Relaxed structures: Ca2YS3

In Ca2YS3, every Ca atom was replaced by Sr or Ba. Each began in the structure of Ca2YS3, and the atoms and the lattice relaxed within its symmetry.

Ca2YS3 (P-3m1), relaxed in LDA (Quantum ESPRESSO):
{"group": "P-3m1", "cell": {"a": 3.873, "c": 9.59}, "sites": [["Ca", "2d", "1/3", "2/3", 0.3332], ["S", "1b", 0, 0, 0.5], ["S", "2d", "1/3", "2/3", 0.8366], ["Y", "1a", 0, 0, 0]]}

Ca2YS3 (P-3m1), relaxed in AM05 (SIESTA):
{"group": "P-3m1", "cell": {"a": 3.929, "c": 9.734}, "sites": [["Ca", "2d", "1/3", "2/3", 0.3323], ["S", "1b", 0, 0, 0.5], ["S", "2d", "1/3", "2/3", 0.8382], ["Y", "1a", 0, 0, 0]]}

Sr2YS3 (P-3m1), relaxed in LDA (Quantum ESPRESSO):
{"group": "P-3m1", "cell": {"a": 4.009, "c": 10.034}, "sites": [["S", "1b", 0, 0, 0.5], ["S", "2d", "1/3", "2/3", 0.8503], ["Sr", "2d", "1/3", "2/3", 0.3274], ["Y", "1a", 0, 0, 0]]}

Sr2YS3 (P-3m1), relaxed in AM05 (SIESTA):
{"group": "P-3m1", "cell": {"a": 4.069, "c": 10.18}, "sites": [["S", "1b", 0, 0, 0.5], ["S", "2d", "1/3", "2/3", 0.8516], ["Sr", "2d", "1/3", "2/3", 0.3264], ["Y", "1a", 0, 0, 0]]}

Ba2YS3 (P-3m1), relaxed in LDA (Quantum ESPRESSO):
{"group": "P-3m1", "cell": {"a": 4.135, "c": 10.659}, "sites": [["Ba", "2d", "1/3", "2/3", 0.3224], ["S", "1b", 0, 0, 0.5], ["S", "2d", "1/3", "2/3", 0.866], ["Y", "1a", 0, 0, 0]]}

Ba2YS3 (P-3m1), relaxed in AM05 (SIESTA):
{"group": "P-3m1", "cell": {"a": 4.194, "c": 10.754}, "sites": [["Ba", "2d", "1/3", "2/3", 0.3214], ["S", "1b", 0, 0, 0.5], ["S", "2d", "1/3", "2/3", 0.866], ["Y", "1a", 0, 0, 0]]}

Sr2YS3 (P-3m1), held on the lattice of Ca2YS3, relaxed in r2SCAN (our DFT code):
{"group": "P-3m1", "cell": {"a": 3.961, "c": 9.813}, "sites": [["S", "1b", 0, 0, 0.5], ["S", "2d", "1/3", "2/3", 0.8487], ["Sr", "2d", "1/3", "2/3", 0.3278], ["Y", "1a", 0, 0, 0]]}

Sr2YS3 (P-3m1), held on the lattice of Ca2YS3, relaxed in PBEsol (our DFT code):
{"group": "P-3m1", "cell": {"a": 3.914, "c": 9.701}, "sites": [["S", "1b", 0, 0, 0.5], ["S", "2d", "1/3", "2/3", 0.8484], ["Sr", "2d", "1/3", "2/3", 0.3277], ["Y", "1a", 0, 0, 0]]}

Sr2YS3 (P-3m1), held on the lattice of Ca2YS3, relaxed in LDA (Quantum ESPRESSO):
{"group": "P-3m1", "cell": {"a": 3.873, "c": 9.591}, "sites": [["S", "1b", 0, 0, 0.5], ["S", "2d", "1/3", "2/3", 0.848], ["Sr", "2d", "1/3", "2/3", 0.3278], ["Y", "1a", 0, 0, 0]]}

Sr2YS3 (P-3m1), held on the lattice of Ca2YS3, relaxed in AM05 (SIESTA):
{"group": "P-3m1", "cell": {"a": 3.929, "c": 9.734}, "sites": [["S", "1b", 0, 0, 0.5], ["S", "2d", "1/3", "2/3", 0.8492], ["Sr", "2d", "1/3", "2/3", 0.3271], ["Y", "1a", 0, 0, 0]]}
